Relaxed structures: Mg2HgZnSe4

Films of Mg2HgZnSe4 with (010) faces were cut to different thicknesses. Each has the bulk's composition, and bare surfaces. Indices refer to the conventional cell of the ordered crystal (Cm). The in-plane lattice was held at the bulk's, and all atoms relaxed.

The (010) surface of Mg2HgZnSe4 (Cm), 4.2 Å film, relaxed in PBEsol (VASP):
16
Lattice="13.6997 0.0006 0 -0.0493 7.2165 0 0 0 15.0919" pbc="T T F"
Se 4.404 1.255 6.092
Se 0.804 6.07 6.324
Se 11.378 1.157 6.358
Se 7.816 5.967 6.442
Mg 6.644 0.831 7.141
Hg 3.263 6.35 7.127
Zn 13.596 0.848 7.203
Mg 10.122 6.39 7.359
Mg 3.297 2.782 7.733
Zn 6.722 4.456 7.889
Hg 10.138 2.742 7.965
Mg 13.469 4.44 7.951
Se 0.991 2.359 8.65
Se 4.503 4.765 8.734
Se 7.679 2.462 8.768
Se 11.23 4.864 9

The (010) surface of Mg2HgZnSe4 (Cm), 6.3 Å film, relaxed in PBEsol (VASP):
24
Lattice="13.6997 0.0006 0 -0.0493 7.2165 0 0 0 17.1838" pbc="T T F"
Se 11.307 1.289 6.277
Se 4.321 1.497 6.297
Se 0.742 5.874 6.373
Se 7.678 5.879 6.44
Mg 6.68 0.897 6.867
Mg 10.105 6.339 6.856
Hg 3.185 6.475 6.899
Zn 13.501 0.721 6.998
Se 0.894 2.222 8.592
Hg 10.41 2.196 8.592
Mg 3.583 2.402 8.592
Se 7.711 2.488 8.592
Mg 0.078 4.733 8.592
Se 4.477 4.847 8.592
Se 11.184 4.835 8.592
Zn 7.007 4.938 8.592
Zn 13.501 0.721 10.186
Mg 6.68 0.897 10.317
Mg 10.105 6.339 10.328
Hg 3.185 6.475 10.285
Se 7.678 5.879 10.743
Se 0.742 5.874 10.811
Se 11.307 1.289 10.907
Se 4.321 1.497 10.887

The (010) surface of Mg2HgZnSe4 (Cm), 8.4 Å film, relaxed in PBEsol (VASP):
32
Lattice="13.6997 0.0006 0 -0.0493 7.2165 0 0 0 19.2757" pbc="T T F"
Se 4.318 1.389 6.138
Se 11.301 1.248 6.264
Se 0.729 5.988 6.312
Se 7.697 5.885 6.521
Hg 3.188 6.423 6.965
Mg 6.57 0.812 7.054
Zn 13.486 0.786 7.081
Mg 10.055 6.432 7.159
Mg 3.488 2.378 8.321
Hg 10.338 2.359 8.414
Mg 0.068 4.796 8.457
Zn 6.933 4.829 8.543
Se 0.872 2.315 8.61
Se 4.43 4.775 8.6
Se 7.678 2.454 8.668
Se 11.203 4.867 8.786
Se 4.378 1.258 10.489
Se 0.804 6.062 10.608
Zn 0.107 1.22 10.733
Se 11.304 1.167 10.675
Se 7.698 5.923 10.666
Mg 6.942 1.189 10.819
Hg 3.464 5.967 10.862
Mg 10.313 5.986 10.954
Mg 3.23 2.824 12.116
Zn 6.612 4.393 12.195
Mg 13.396 4.421 12.221
Hg 10.062 2.815 12.311
Se 0.871 2.277 12.755
Se 7.604 2.38 12.963
Se 4.427 4.856 13.012
Se 11.143 4.998 13.137

The (010) surface of Mg2HgZnSe4 (Cm), 10.5 Å film, relaxed in PBEsol (VASP):
40
Lattice="13.6997 0.0006 0 -0.0493 7.2165 0 0 0 21.3676" pbc="T T F"
Se 11.318 1.278 6.23
Se 4.255 1.47 6.254
Se 0.702 5.92 6.379
Se 7.642 5.918 6.498
Hg 3.142 6.465 6.942
Mg 6.554 0.863 7
Mg 10.038 6.435 6.981
Zn 13.467 0.74 7.093
Hg 10.346 2.298 8.434
Mg 3.474 2.378 8.507
Se 4.441 4.782 8.524
Se 0.851 2.264 8.646
Se 7.683 2.513 8.577
Mg 0.047 4.748 8.551
Se 11.177 4.843 8.57
Zn 6.935 4.891 8.572
Zn 0.049 1.125 10.684
Se 11.268 1.139 10.684
Se 4.369 1.307 10.684
Mg 6.951 1.253 10.684
Mg 10.284 5.937 10.684
Se 0.809 6.004 10.684
Hg 3.484 5.985 10.684
Se 7.677 5.978 10.684
Se 0.851 2.264 12.721
Se 7.683 2.513 12.791
Mg 0.047 4.748 12.816
Se 4.441 4.782 12.844
Se 11.177 4.843 12.798
Zn 6.935 4.891 12.795
Hg 10.346 2.298 12.933
Mg 3.474 2.378 12.861
Zn 13.467 0.74 14.274
Mg 6.554 0.863 14.368
Mg 10.038 6.435 14.387
Hg 3.142 6.465 14.425
Se 7.642 5.918 14.87
Se 0.702 5.92 14.988
Se 11.318 1.278 15.137
Se 4.255 1.47 15.114
